Relaxed structures from a DFT study of P on Sb's site in GaSb (F-43m)

They can include metastable forms and reference structures, such as a clean host or a free molecule. Learned potentials proposed many of the starting structures, and made any amorphous part.

A periodic cell (Ga27PSb26), relaxed in r2SCAN+rVV10:
54
Lattice="9.157 0 -9.157 0 9.157 -9.157 9.157 9.157 0" pbc="T T T"
Ga 9.273 9.271 -18.198
Ga 12.101 12.101 -18.206
P 10.686 10.688 -16.787
Sb 13.713 13.713 -16.799
Sb 16.821 16.819 -16.784
Ga 12.098 9.271 -15.374
Ga 9.264 12.101 -15.371
Ga 9.156 6.106 -15.259
Ga 6.108 9.156 -15.259
Ga 15.258 12.216 -15.261
Ga 12.213 15.255 -15.26
Sb 10.682 7.662 -13.767
Sb 7.66 10.687 -13.765
Sb 13.711 10.682 -13.763
Sb 10.674 13.713 -13.76
Sb 16.789 13.736 -13.735
Sb 13.736 16.788 -13.737
Ga 9.155 3.057 -12.205
Ga 6.107 6.107 -12.209
Ga 12.212 6.113 -12.21
Ga 3.057 9.155 -12.206
Ga 9.156 9.158 -12.213
Ga 12.214 12.218 -12.216
Sb 10.693 4.553 -10.661
Sb 7.634 7.632 -10.683
Sb 13.735 7.638 -10.68
Sb 4.549 10.686 -10.654
Sb 10.686 10.688 -10.69
Sb 16.817 10.68 -10.655
Sb 7.634 13.735 -10.683
Sb 13.738 13.737 -10.683
Sb 10.686 16.819 -10.652
Ga 6.111 3.057 -9.16
Ga 3.057 6.107 -9.16
Ga 9.157 6.097 -9.161
Ga 6.104 9.158 -9.161
Ga 12.206 9.165 -9.154
Ga 9.162 12.209 -9.155
Sb 7.656 4.553 -7.625
Sb 10.685 7.626 -7.633
Sb 4.548 7.664 -7.635
Sb 7.629 10.686 -7.63
Sb 13.741 10.685 -7.632
Sb 10.686 13.739 -7.63
Ga 6.104 6.113 -6.106
Ga 9.165 9.163 -6.11
Ga 12.209 12.208 -6.106
Sb 4.579 4.58 -4.58
Sb 7.635 7.638 -4.583
Sb 10.684 10.685 -4.573
Ga 6.105 3.052 -3.052
Ga 9.157 6.113 -3.051
Ga 6.107 9.159 -3.053
Ga 6.109 6.112 -0.002

A periodic cell (Ga27PSb26, charge -2), relaxed in r2SCAN+rVV10:
54
Lattice="9.157 0 -9.157 0 9.157 -9.157 9.157 9.157 0" pbc="T T T"
Ga 15.264 15.267 -18.308
Ga 9.306 9.255 -18.161
Ga 12.087 12.025 -18.225
P 10.714 10.684 -16.757
Sb 13.704 13.694 -16.821
Sb 16.827 16.814 -16.769
Ga 12.072 9.241 -15.402
Ga 9.245 12.026 -15.384
Ga 15.251 12.213 -15.263
Ga 12.212 15.229 -15.261
Ga 9.165 6.108 -15.235
Ga 6.123 9.157 -15.234
Sb 13.708 10.659 -13.771
Sb 10.65 13.696 -13.77
Sb 10.705 7.672 -13.745
Sb 7.674 10.701 -13.732
Sb 16.803 13.718 -13.718
Sb 13.738 16.777 -13.732
Ga 9.176 3.062 -12.164
Ga 6.111 6.096 -12.205
Ga 12.188 6.096 -12.22
Ga 9.146 9.141 -12.212
Ga 3.079 9.156 -12.187
Ga 15.273 9.166 -12.201
Ga 12.216 12.216 -12.229
Sb 7.659 7.604 -10.666
Sb 13.733 7.631 -10.684
Sb 10.687 10.687 -10.69
Sb 7.618 13.738 -10.699
Sb 13.755 13.72 -10.669
Sb 10.738 4.551 -10.617
Sb 4.585 10.698 -10.64
Sb 16.843 10.663 -10.624
Sb 10.7 16.814 -10.639
Ga 6.112 9.138 -9.175
Ga 12.215 9.168 -9.154
Ga 9.155 12.221 -9.168
Ga 6.147 3.063 -9.135
Ga 3.082 6.109 -9.149
Ga 9.17 6.073 -9.145
Sb 7.697 4.552 -7.577
Sb 10.697 7.63 -7.622
Sb 4.574 7.677 -7.615
Sb 7.634 10.686 -7.636
Sb 13.759 10.689 -7.616
Sb 10.693 13.745 -7.623
Ga 3.059 3.057 -6.095
Ga 6.091 6.098 -6.129
Ga 9.165 9.168 -6.102
Sb 4.59 4.595 -4.567
Sb 7.631 7.632 -4.585
Sb 10.697 10.688 -4.552
Ga 6.085 3.025 -3.072
Ga 9.164 6.113 -3.052

A periodic cell (Ga27PSb26, charge -1, atomic moments summing to 0.6 μB), relaxed in r2SCAN+rVV10:
54
Lattice="9.157 0 -9.157 0 9.157 -9.157 9.157 9.157 0" pbc="T T T"
Ga 9.28 9.27 -18.192
Ga 12.086 12.061 -18.227
P 10.687 10.696 -16.786
Sb 13.699 13.704 -16.822
Sb 16.817 16.819 -16.79
Ga 12.071 9.263 -15.406
Ga 9.244 12.064 -15.388
Ga 9.154 6.111 -15.258
Ga 6.114 9.155 -15.251
Ga 15.248 12.22 -15.272
Ga 12.211 15.242 -15.264
Sb 10.687 7.671 -13.768
Sb 7.662 10.698 -13.758
Sb 13.699 10.676 -13.78
Sb 10.652 13.706 -13.776
Sb 16.789 13.733 -13.737
Sb 13.733 16.783 -13.739
Ga 9.159 3.065 -12.196
Ga 6.107 6.107 -12.209
Ga 12.195 6.109 -12.226
Ga 3.066 9.154 -12.199
Ga 9.148 9.155 -12.221
Ga 15.258 9.166 -12.219
Ga 12.207 12.223 -12.232
Sb 10.708 4.557 -10.651
Sb 7.644 7.626 -10.679
Sb 13.729 7.636 -10.691
Sb 4.562 10.695 -10.653
Sb 10.686 10.689 -10.696
Sb 16.819 10.677 -10.654
Sb 7.622 13.732 -10.696
Sb 13.736 13.733 -10.685
Sb 10.682 16.817 -10.655
Ga 6.119 3.065 -9.157
Ga 3.059 6.112 -9.162
Ga 9.159 6.09 -9.16
Ga 6.102 9.153 -9.172
Ga 12.209 9.168 -9.158
Ga 9.158 12.214 -9.165
Sb 7.667 4.558 -7.612
Sb 10.69 7.629 -7.632
Sb 4.553 7.672 -7.633
Sb 7.629 10.687 -7.636
Sb 13.748 10.688 -7.628
Sb 10.687 13.74 -7.63
Ga 3.057 3.055 -6.101
Ga 6.09 6.109 -6.124
Ga 9.164 9.166 -6.11
Sb 4.585 4.589 -4.576
Sb 7.627 7.637 -4.592
Sb 10.689 10.687 -4.566
Ga 6.093 3.032 -3.066
Ga 9.152 6.111 -3.058
Ga 6.103 6.109 -0.007

A periodic cell (Ga64PSb63), relaxed in r2SCAN+rVV10:
128
Lattice="-12.2093 0 12.2093 0 12.2093 12.2093 -12.2093 12.2093 0" pbc="T T T"
Ga -12.211 9.162 3.055
Ga -6.124 9.177 3.051
Ga -15.258 12.208 3.055
Sb -10.681 10.724 4.538
Sb -13.698 13.736 4.541
Sb -4.579 4.576 4.574
Sb -7.635 7.63 4.574
Ga -3.034 3.052 6.087
Ga -12.212 6.106 6.106
Ga -6.106 6.105 6.103
Ga -15.262 9.157 6.105
Ga -9.16 9.177 6.085
Ga -3.055 9.157 6.105
Ga -12.211 12.207 6.101
Sb -7.635 4.576 7.63
Sb -10.68 7.63 7.63
Sb -4.58 7.63 7.63
Sb -13.736 10.683 7.629
Sb -7.633 10.687 7.63
Sb -16.789 13.736 7.63
Sb -10.683 13.734 7.628
Sb -13.732 16.786 7.63
Ga -12.211 3.054 9.161
Ga -6.124 3.052 9.176
Ga -15.263 6.105 9.156
Ga -9.159 6.085 9.177
Ga -3.054 6.105 9.157
Ga -18.315 9.157 9.157
Ga -12.21 9.155 9.155
Ga -6.105 9.157 9.155
Ga -0.002 9.177 9.177
Ga -21.365 12.208 9.162
Ga -15.263 12.209 9.156
Ga -9.16 12.211 9.158
Ga -3.031 12.211 9.179
Ga -12.208 15.259 9.158
Ga -6.104 15.261 9.155
Ga -9.158 18.315 9.155
Sb -10.685 4.54 10.723
Sb -13.737 7.629 10.682
Sb -7.633 7.63 10.685
Sb -16.79 10.682 10.683
Sb -10.686 10.682 10.682
Sb -4.58 10.687 10.685
Sb -19.877 13.737 10.721
Sb -13.736 13.733 10.682
Sb -7.631 13.737 10.681
Sb -16.788 16.786 10.687
Sb -10.681 16.787 10.681
Sb -13.732 19.837 10.687
Ga -15.259 3.055 12.209
Ga -18.314 6.106 12.207
Ga -12.211 6.104 12.208
Ga -6.126 6.085 12.212
Ga -21.365 9.162 12.208
Ga -15.264 9.155 12.209
Ga -9.16 9.158 12.21
Ga -3.033 9.177 12.208
Ga -18.318 12.207 12.208
Ga -12.209 12.21 12.21
Ga -6.11 12.212 12.212
Ga -15.261 15.258 12.211
Ga -9.158 15.261 12.209
Ga -12.207 18.31 12.212
Ga -24.298 12.33 12.332
Ga -21.489 15.14 12.331
Sb -13.696 4.541 13.734
Sb -16.789 7.63 13.738
Sb -10.683 7.631 13.736
Sb -19.879 10.722 13.737
Sb -13.736 10.682 13.733
Sb -7.632 10.681 13.737
P -22.895 13.738 13.734
Sb -16.791 13.735 13.735
Sb -10.683 13.736 13.735
Sb -4.578 13.734 13.735
Sb -19.881 16.748 13.736
Sb -13.737 16.787 13.737
Sb -7.63 16.788 13.732
Sb -16.787 19.841 13.73
Sb -10.684 19.842 13.735
Sb -13.697 22.931 13.735
Ga -21.491 12.334 15.136
Ga -24.299 15.141 15.14
Ga -15.242 6.086 15.259
Ga -12.209 9.158 15.259
Ga -6.104 9.155 15.261
Ga -15.261 12.212 15.259
Ga -9.158 12.209 15.261
Ga -18.318 15.264 15.264
Ga -12.21 15.262 15.262
Ga -6.107 15.259 15.259
Ga -21.365 18.312 15.264
Ga -15.264 18.315 15.261
Ga -9.161 18.311 15.259
Sb -19.882 13.736 16.746
Sb -22.892 16.749 16.748
Sb -13.734 7.63 16.786
Sb -16.789 10.687 16.785
Sb -10.681 10.681 16.786
Sb -13.737 13.738 16.787
Sb -7.631 13.733 16.788
Sb -16.79 16.787 16.787
Sb -10.686 16.788 16.788
Sb -19.84 19.838 16.788
Sb -13.736 19.842 16.786
Sb -16.786 22.891 16.786
Ga -12.208 6.086 18.294
Ga -9.158 9.155 18.315
Ga -18.336 12.213 18.293
Ga -12.207 12.211 18.31
Ga -6.105 12.207 18.314
Ga -21.365 15.264 18.311
Ga -15.264 15.261 18.316
Ga -9.161 15.259 18.312
Ga -18.313 18.315 18.315
Sb -13.734 10.687 19.838
Sb -16.787 13.73 19.841
Sb -10.683 13.734 19.841
Sb -19.84 16.788 19.838
Sb -13.736 16.786 19.842
Sb -22.897 19.84 19.841
Sb -16.788 19.841 19.84
Sb -19.842 22.892 19.842
Sb -13.696 13.737 22.934
Sb -16.786 16.786 22.891
Sb -19.842 19.842 22.892
Sb -22.895 22.93 22.93

A periodic cell (Ga27PSb26), relaxed in HSE06:
54
Lattice="9.157 0 -9.157 0 9.157 -9.157 9.157 9.157 0" pbc="T T T"
Ga 9.273 9.271 -18.198
Ga 12.101 12.101 -18.206
P 10.686 10.688 -16.787
Sb 13.713 13.713 -16.799
Sb 16.821 16.819 -16.784
Ga 12.098 9.271 -15.374
Ga 9.264 12.101 -15.371
Ga 9.156 6.106 -15.259
Ga 6.108 9.156 -15.259
Ga 15.258 12.216 -15.261
Ga 12.213 15.255 -15.26
Sb 10.682 7.662 -13.767
Sb 7.66 10.687 -13.765
Sb 13.711 10.682 -13.763
Sb 10.674 13.713 -13.76
Sb 16.789 13.736 -13.735
Sb 13.736 16.788 -13.737
Ga 9.155 3.057 -12.205
Ga 6.107 6.107 -12.209
Ga 12.212 6.113 -12.21
Ga 3.057 9.155 -12.206
Ga 9.156 9.158 -12.213
Ga 12.214 12.218 -12.216
Sb 10.693 4.553 -10.661
Sb 7.634 7.632 -10.683
Sb 13.735 7.638 -10.68
Sb 4.549 10.686 -10.654
Sb 10.686 10.688 -10.69
Sb 16.817 10.68 -10.655
Sb 7.634 13.735 -10.683
Sb 13.738 13.737 -10.683
Sb 10.686 16.819 -10.652
Ga 6.111 3.057 -9.16
Ga 3.057 6.107 -9.16
Ga 9.157 6.097 -9.161
Ga 6.104 9.158 -9.161
Ga 12.206 9.165 -9.154
Ga 9.162 12.209 -9.155
Sb 7.656 4.553 -7.625
Sb 10.685 7.626 -7.633
Sb 4.548 7.664 -7.635
Sb 7.629 10.686 -7.63
Sb 13.741 10.685 -7.632
Sb 10.686 13.739 -7.63
Ga 6.104 6.113 -6.106
Ga 9.165 9.163 -6.11
Ga 12.209 12.208 -6.106
Sb 4.579 4.58 -4.58
Sb 7.635 7.638 -4.583
Sb 10.684 10.685 -4.573
Ga 6.105 3.052 -3.052
Ga 9.157 6.113 -3.051
Ga 6.107 9.159 -3.053
Ga 6.109 6.112 -0.002

A periodic cell (Ga27PSb26, charge -2), relaxed in HSE06:
54
Lattice="9.157 0 -9.157 0 9.157 -9.157 9.157 9.157 0" pbc="T T T"
Ga 15.267 15.262 -18.306
Ga 9.31 9.267 -18.158
Ga 12.086 12.013 -18.229
P 10.713 10.692 -16.758
Sb 13.699 13.691 -16.827
Sb 16.828 16.819 -16.775
Ga 12.065 9.242 -15.413
Ga 9.239 12.016 -15.389
Ga 15.25 12.212 -15.266
Ga 12.217 15.226 -15.258
Ga 9.167 6.112 -15.235
Ga 6.132 9.156 -15.227
Sb 13.703 10.662 -13.774
Sb 10.646 13.694 -13.777
Sb 10.707 7.675 -13.746
Sb 7.672 10.707 -13.732
Sb 16.802 13.721 -13.723
Sb 13.738 16.779 -13.73
Ga 9.181 3.064 -12.166
Ga 6.116 6.097 -12.201
Ga 9.145 9.142 -12.217
Ga 3.086 9.156 -12.177
Ga 15.272 9.167 -12.203
Ga 6.088 12.172 -12.226
Ga 12.212 12.216 -12.229
Ga 9.168 15.263 -12.206
Sb 7.657 7.613 -10.664
Sb 13.736 7.628 -10.689
Sb 10.686 10.683 -10.688
Sb 7.615 13.737 -10.701
Sb 13.751 13.723 -10.67
Sb 10.736 4.552 -10.617
Sb 4.587 10.706 -10.641
Sb 16.84 10.671 -10.628
Sb 10.693 16.818 -10.641
Ga 6.106 9.14 -9.174
Ga 12.22 9.161 -9.152
Ga 9.155 12.221 -9.167
Ga 6.146 3.066 -9.131
Ga 3.081 6.114 -9.148
Ga 9.168 6.071 -9.147
Sb 7.696 4.556 -7.579
Sb 10.695 7.628 -7.622
Sb 4.575 7.675 -7.613
Sb 7.636 10.682 -7.635
Sb 13.758 10.687 -7.612
Sb 10.694 13.745 -7.623
Ga 3.067 3.06 -6.087
Ga 6.091 6.094 -6.128
Ga 9.166 9.161 -6.096
Sb 4.597 4.597 -4.56
Sb 7.629 7.628 -4.581
Sb 10.701 10.685 -4.553
Ga 3.029 6.093 -3.064

A periodic cell (Ga27PSb26, charge -1, net moment 1 μB), relaxed in HSE06:
54
Lattice="9.157 0 -9.157 0 9.157 -9.157 9.157 9.157 0" pbc="T T T"
Ga 9.286 9.275 -18.186
Ga 12.09 12.048 -18.228
P 10.69 10.698 -16.785
Sb 13.696 13.703 -16.827
Sb 16.815 16.823 -16.792
Ga 12.072 9.267 -15.406
Ga 9.243 12.049 -15.387
Ga 9.153 6.112 -15.257
Ga 15.247 12.219 -15.275
Ga 12.212 15.238 -15.264
Ga 6.121 9.157 -15.244
Sb 10.689 7.672 -13.769
Sb 7.658 10.708 -13.755
Sb 13.699 10.678 -13.779
Sb 10.647 13.705 -13.781
Sb 16.786 13.732 -13.738
Sb 13.73 16.785 -13.742
Ga 9.164 3.065 -12.195
Ga 6.108 6.108 -12.211
Ga 3.072 9.156 -12.193
Ga 9.144 9.155 -12.227
Ga 15.26 9.168 -12.216
Ga 6.095 12.181 -12.221
Ga 12.202 12.221 -12.233
Sb 10.712 4.558 -10.65
Sb 7.641 7.629 -10.68
Sb 13.731 7.636 -10.692
Sb 4.564 10.706 -10.657
Sb 10.68 10.686 -10.696
Sb 16.82 10.683 -10.652
Sb 7.618 13.736 -10.7
Sb 13.736 13.733 -10.689
Sb 10.679 16.822 -10.656
Ga 6.12 3.066 -9.152
Ga 3.061 6.112 -9.164
Ga 9.158 6.087 -9.16
Ga 6.096 9.154 -9.176
Ga 12.21 9.165 -9.158
Ga 9.155 12.216 -9.167
Sb 7.666 4.559 -7.606
Sb 10.687 7.63 -7.633
Sb 4.552 7.673 -7.632
Sb 7.627 10.685 -7.64
Sb 13.747 10.686 -7.626
Sb 10.684 13.744 -7.633
Ga 3.058 3.057 -6.101
Ga 6.09 6.108 -6.121
Ga 9.163 9.164 -6.108
Sb 4.586 4.587 -4.574
Sb 7.627 7.636 -4.588
Sb 10.691 10.686 -4.568
Ga 3.04 6.108 -3.069
Ga 9.156 6.107 -3.055
Ga 6.106 6.107 -0.004

A periodic cell (Ga27PSb26), relaxed in DD-RSH-CAM:
54
Lattice="9.157 0 -9.157 0 9.157 -9.157 9.157 9.157 0" pbc="T T T"
Ga 9.273 9.271 -18.198
Ga 12.101 12.101 -18.206
P 10.686 10.688 -16.787
Sb 13.713 13.713 -16.799
Sb 16.821 16.819 -16.784
Ga 12.098 9.271 -15.374
Ga 9.264 12.101 -15.371
Ga 9.156 6.106 -15.259
Ga 6.108 9.156 -15.259
Ga 15.258 12.216 -15.261
Ga 12.213 15.255 -15.26
Sb 10.682 7.662 -13.767
Sb 7.66 10.687 -13.765
Sb 13.711 10.682 -13.763
Sb 10.674 13.713 -13.76
Sb 16.789 13.736 -13.735
Sb 13.736 16.788 -13.737
Ga 9.155 3.057 -12.205
Ga 6.107 6.107 -12.209
Ga 12.212 6.113 -12.21
Ga 3.057 9.155 -12.206
Ga 9.156 9.158 -12.213
Ga 12.214 12.218 -12.216
Sb 10.693 4.553 -10.661
Sb 7.634 7.632 -10.683
Sb 13.735 7.638 -10.68
Sb 4.549 10.686 -10.654
Sb 10.686 10.688 -10.69
Sb 16.817 10.68 -10.655
Sb 7.634 13.735 -10.683
Sb 13.738 13.737 -10.683
Sb 10.686 16.819 -10.652
Ga 6.111 3.057 -9.16
Ga 3.057 6.107 -9.16
Ga 9.157 6.097 -9.161
Ga 6.104 9.158 -9.161
Ga 12.206 9.165 -9.154
Ga 9.162 12.209 -9.155
Sb 7.656 4.553 -7.625
Sb 10.685 7.626 -7.633
Sb 4.548 7.664 -7.635
Sb 7.629 10.686 -7.63
Sb 13.741 10.685 -7.632
Sb 10.686 13.739 -7.63
Ga 6.104 6.113 -6.106
Ga 9.165 9.163 -6.11
Ga 12.209 12.208 -6.106
Sb 4.579 4.58 -4.58
Sb 7.635 7.638 -4.583
Sb 10.684 10.685 -4.573
Ga 6.105 3.052 -3.052
Ga 9.157 6.113 -3.051
Ga 6.107 9.159 -3.053
Ga 6.109 6.112 -0.002

A periodic cell (Ga27PSb26, charge -2), relaxed in DD-RSH-CAM:
54
Lattice="9.157 0 -9.157 0 9.157 -9.157 9.157 9.157 0" pbc="T T T"
Ga 15.268 15.263 -18.305
Ga 9.31 9.268 -18.158
Ga 12.085 12.009 -18.225
P 10.711 10.689 -16.759
Sb 13.697 13.69 -16.831
Sb 16.83 16.821 -16.779
Ga 12.066 9.245 -15.413
Ga 9.243 12.013 -15.389
Ga 15.247 12.212 -15.266
Ga 12.217 15.223 -15.257
Ga 9.165 6.112 -15.236
Ga 6.132 9.156 -15.229
Sb 13.703 10.658 -13.774
Sb 10.642 13.693 -13.779
Sb 10.709 7.675 -13.75
Sb 7.671 10.71 -13.733
Sb 16.802 13.719 -13.723
Sb 13.737 16.78 -13.732
Ga 9.18 3.063 -12.164
Ga 6.113 6.095 -12.203
Ga 12.187 6.095 -12.219
Ga 9.147 9.144 -12.215
Ga 3.084 9.155 -12.177
Ga 15.272 9.167 -12.202
Ga 6.09 12.174 -12.225
Ga 12.212 12.217 -12.232
Ga 9.168 15.264 -12.206
Sb 7.656 7.61 -10.665
Sb 13.736 7.629 -10.688
Sb 10.689 10.685 -10.688
Sb 7.615 13.74 -10.701
Sb 13.75 13.721 -10.67
Sb 10.74 4.549 -10.617
Sb 4.585 10.708 -10.642
Sb 16.841 10.666 -10.627
Sb 10.689 16.82 -10.639
Ga 6.108 9.142 -9.172
Ga 12.221 9.162 -9.152
Ga 9.155 12.222 -9.167
Ga 6.148 3.065 -9.132
Ga 3.08 6.113 -9.15
Ga 9.171 6.07 -9.143
Sb 7.696 4.553 -7.574
Sb 10.698 7.629 -7.62
Sb 4.572 7.676 -7.611
Sb 7.636 10.685 -7.633
Sb 13.758 10.688 -7.614
Sb 10.693 13.746 -7.623
Ga 3.065 3.059 -6.089
Ga 6.093 6.096 -6.128
Ga 9.166 9.162 -6.095
Sb 4.595 4.598 -4.562
Sb 7.629 7.628 -4.581
Sb 10.699 10.686 -4.552

A periodic cell (Ga27PSb26, charge -1, net moment 1 μB), relaxed in DD-RSH-CAM:
54
Lattice="9.157 0 -9.157 0 9.157 -9.157 9.157 9.157 0" pbc="T T T"
Ga 9.287 9.276 -18.185
Ga 12.088 12.045 -18.226
P 10.689 10.697 -16.785
Sb 13.695 13.702 -16.832
Sb 16.817 16.824 -16.796
Ga 12.071 9.27 -15.408
Ga 9.246 12.047 -15.388
Ga 9.153 6.113 -15.257
Ga 15.244 12.219 -15.275
Ga 12.212 15.235 -15.264
Ga 6.121 9.156 -15.245
Sb 10.692 7.672 -13.771
Sb 7.658 10.71 -13.757
Sb 13.698 10.675 -13.78
Sb 10.643 13.704 -13.782
Sb 16.787 13.731 -13.739
Sb 13.73 16.786 -13.742
Ga 9.163 3.065 -12.193
Ga 6.107 6.107 -12.211
Ga 3.07 9.155 -12.192
Ga 9.145 9.156 -12.227
Ga 15.26 9.168 -12.217
Ga 6.095 12.182 -12.221
Ga 12.203 12.222 -12.236
Sb 7.641 7.628 -10.681
Sb 13.731 7.637 -10.691
Sb 4.562 10.708 -10.656
Sb 10.682 10.687 -10.697
Sb 16.821 10.678 -10.651
Sb 7.618 13.736 -10.7
Sb 13.736 13.732 -10.688
Sb 10.676 16.823 -10.654
Sb 10.716 4.556 -10.649
Ga 6.122 3.066 -9.153
Ga 3.06 6.113 -9.164
Ga 9.159 6.086 -9.159
Ga 6.097 9.155 -9.174
Ga 12.21 9.165 -9.158
Ga 9.155 12.216 -9.167
Sb 7.667 4.557 -7.602
Sb 10.688 7.629 -7.632
Sb 4.55 7.674 -7.629
Sb 7.627 10.687 -7.639
Sb 13.748 10.687 -7.627
Sb 10.685 13.744 -7.633
Ga 3.057 3.056 -6.101
Ga 6.091 6.109 -6.122
Ga 9.163 9.165 -6.108
Sb 4.586 4.587 -4.574
Sb 7.627 7.636 -4.589
Sb 10.69 10.686 -4.566
Ga 3.04 6.109 -3.068
Ga 9.156 6.108 -3.055
Ga 6.106 6.107 -0.004
